Relaxed structures: HfC

Films of HfC with (11-20) faces were cut to different thicknesses. Each has the bulk's composition, and bare surfaces. The in-plane lattice was held at the bulk's, and all atoms relaxed.

The (11-20) surface of HfC (P63mc), 3.8 Å film, relaxed in PBEsol (GPAW):
16
Lattice="9.2396 0 0 0 6.5482 0 0 0 14.8917" pbc="T T F"
C 4.906 3.235 6.077
C 0.286 3.314 6.077
Hf 2.596 3.274 6.114
Hf 7.216 3.274 6.114
Hf 4.906 1.351 7.157
Hf 0.286 5.197 7.157
C 2.596 1.637 7.446
C 7.216 1.637 7.446
C 2.596 4.911 7.446
C 7.216 4.911 7.446
Hf 0.286 1.923 7.734
Hf 4.906 4.625 7.734
C 0.286 0.04 8.815
Hf 2.596 0 8.777
Hf 7.216 0 8.777
C 4.906 6.509 8.815

The (11-20) surface of HfC (P63mc), 5.7 Å film, relaxed in PBEsol (GPAW):
24
Lattice="9.2396 0 0 0 6.5482 0 0 0 16.7834" pbc="T T F"
Hf 5.013 0.74 6.436
Hf 0.394 5.808 6.436
C 7.153 0.813 6.455
C 4.896 2.903 6.453
Hf 7.198 2.982 6.467
C 0.277 3.646 6.453
Hf 2.578 3.566 6.467
C 2.533 5.735 6.455
C 0.339 0.131 8.392
Hf 2.636 0.221 8.392
Hf 0.292 2.526 8.392
C 2.464 2.594 8.392
Hf 4.912 4.022 8.392
C 7.084 3.955 8.392
Hf 7.256 6.327 8.392
C 4.959 6.417 8.392
Hf 5.013 0.74 10.347
C 7.153 0.813 10.328
C 4.896 2.903 10.331
Hf 7.198 2.982 10.316
C 0.277 3.646 10.331
Hf 2.578 3.566 10.316
C 2.533 5.735 10.328
Hf 0.394 5.808 10.347

The (11-20) surface of HfC (P63mc), 7.6 Å film, relaxed in PBEsol (GPAW):
32
Lattice="9.2396 0 0 0 6.5482 0 0 0 18.675" pbc="T T F"
C 0.287 3.274 6.23
C 4.906 3.274 6.23
Hf 2.596 3.274 6.269
Hf 7.216 3.274 6.269
C 2.596 1.694 7.689
C 7.216 1.694 7.689
C 2.596 4.854 7.689
C 7.216 4.854 7.689
Hf 0.286 1.742 7.774
Hf 4.906 1.742 7.774
Hf 0.286 4.806 7.774
Hf 4.906 4.806 7.774
Hf 2.596 0 9.154
Hf 7.216 0 9.154
C 0.286 0 9.264
C 4.906 0 9.264
C 0.286 3.274 9.411
C 4.906 3.274 9.411
Hf 2.596 3.274 9.521
Hf 7.216 3.274 9.521
Hf 0.286 1.532 10.901
Hf 4.906 1.532 10.901
Hf 0.286 5.016 10.901
Hf 4.906 5.016 10.901
C 2.596 1.58 10.986
C 7.216 1.58 10.986
C 2.596 4.968 10.986
C 7.216 4.968 10.986
C 0.287 0 12.445
Hf 2.596 0 12.406
C 4.906 0 12.445
Hf 7.216 0 12.406

The (11-20) surface of HfC (P63mc), 9.5 Å film, relaxed in PBEsol (GPAW):
40
Lattice="9.2396 0 0 0 6.5482 0 0 0 20.5667" pbc="T T F"
Hf 5.009 0.869 6.454
C 7.14 0.956 6.474
C 4.914 3.013 6.455
Hf 7.221 3.103 6.453
Hf 2.601 3.446 6.453
C 0.295 3.535 6.455
C 2.521 5.592 6.474
Hf 0.389 5.679 6.454
Hf 0.297 2.312 8.317
C 2.482 2.333 8.311
Hf 4.916 4.236 8.317
C 7.101 4.215 8.311
C 0.335 0.057 8.376
Hf 2.614 0.088 8.369
C 4.955 6.491 8.376
Hf 7.234 6.46 8.369
Hf 4.983 1.024 10.283
C 7.14 1.022 10.283
C 4.914 3.233 10.283
Hf 7.201 3.232 10.283
C 0.295 3.315 10.283
Hf 2.581 3.316 10.283
Hf 0.364 5.524 10.283
C 2.52 5.526 10.283
C 0.335 0.057 12.191
Hf 2.614 0.088 12.198
Hf 0.297 2.312 12.25
Hf 4.916 4.236 12.25
C 4.955 6.491 12.191
Hf 7.234 6.46 12.198
C 2.482 2.333 12.256
C 7.101 4.215 12.256
Hf 5.009 0.869 14.113
C 7.14 0.956 14.093
C 4.914 3.013 14.112
Hf 7.221 3.103 14.114
Hf 2.601 3.446 14.114
C 0.295 3.535 14.112
C 2.521 5.592 14.093
Hf 0.389 5.679 14.113
